Relaxed structures: SrO

In SrO, one Sr atom in 16 was replaced by Ca, Lu or Bi. All runs used one cell of 32 atoms, in which the atoms and the lattice relaxed.

SrO (Fm-3m), relaxed in vdW-DF3-opt2 (Quantum ESPRESSO):
{"group": "Fm-3m", "cell": {"a": 5.15}, "sites": [["O", "4b", 0, 0, 0.5], ["Sr", "4a", 0, 0, 0]]}

Ca substituting for Sr in SrO (Fm-3m), 1 in 16, relaxed in r2SCAN (VASP):
{"group": "Im-3m", "cell": {"a": 10.297}, "sites": [["Ca", "2a", 0, 0, 0], ["O", "8c", 0.25, 0.25, 0.25], ["O", "12d", 0, 0.25, 0.5], ["O", "12e", 0, 0, 0.2434], ["Sr", "6b", 0, 0, 0.5], ["Sr", "24h", 0, 0.2487, 0.2487]]}

Ca substituting for Sr in SrO (Fm-3m), 1 in 16, relaxed in PBEsol (VASP):
{"group": "Im-3m", "cell": {"a": 10.227}, "sites": [["Ca", "2a", 0, 0, 0], ["O", "8c", 0.25, 0.25, 0.25], ["O", "12d", 0, 0.25, 0.5], ["O", "12e", 0, 0, 0.2435], ["Sr", "6b", 0, 0, 0.5], ["Sr", "24h", 0, 0.2487, 0.2487]]}

Ca substituting for Sr in SrO (Fm-3m), 1 in 16, relaxed in vdW-DF3-opt2 (Quantum ESPRESSO):
{"group": "Im-3m", "cell": {"a": 10.258}, "sites": [["Ca", "2a", 0, 0, 0], ["O", "8c", 0.25, 0.25, 0.25], ["O", "12d", 0, 0.25, 0.5], ["O", "12e", 0, 0, 0.2434], ["Sr", "6b", 0, 0, 0.5], ["Sr", "24h", 0, 0.2487, 0.2487]]}

Lu substituting for Sr in SrO (Fm-3m), 1 in 16, spin-polarized, relaxed in r2SCAN (VASP):
{"group": "Im-3m", "cell": {"a": 10.264}, "sites": [["Lu", "2a", 0, 0, 0], ["O", "8c", 0.25, 0.25, 0.25], ["O", "12d", 0, 0.25, 0.5], ["O", "12e", 0, 0, 0.2276], ["Sr", "6b", 0, 0, 0.5], ["Sr", "24h", 0, 0.249, 0.249]]}

Lu substituting for Sr in SrO (Fm-3m), 1 in 16, spin-polarized, relaxed in PBEsol (VASP):
{"group": "Im-3m", "cell": {"a": 10.193}, "sites": [["Lu", "2a", 0, 0, 0], ["O", "8c", 0.25, 0.25, 0.25], ["O", "12d", 0, 0.25, 0.5], ["O", "12e", 0, 0, 0.2279], ["Sr", "6b", 0, 0, 0.5], ["Sr", "24h", 0, 0.249, 0.249]]}

Bi substituting for Sr in SrO (Fm-3m), 1 in 16, spin-polarized, relaxed in r2SCAN (VASP):
{"group": "Im-3m", "cell": {"a": 10.31}, "sites": [["Bi", "2a", 0, 0, 0], ["O", "8c", 0.25, 0.25, 0.25], ["O", "12d", 0, 0.25, 0.5], ["O", "12e", 0, 0, 0.2412], ["Sr", "6b", 0, 0, 0.5], ["Sr", "24h", 0, 0.2505, 0.2505]]}

Bi substituting for Sr in SrO (Fm-3m), 1 in 16, spin-polarized, relaxed in PBEsol (VASP) (doubtful):
{"group": "Im-3m", "cell": {"a": 10.238}, "sites": [["Bi", "2a", 0, 0, 0], ["O", "8c", 0.25, 0.25, 0.25], ["O", "12d", 0, 0.25, 0.5], ["O", "12e", 0, 0, 0.2415], ["Sr", "6b", 0, 0, 0.5], ["Sr", "24h", 0, 0.2506, 0.2506]]}
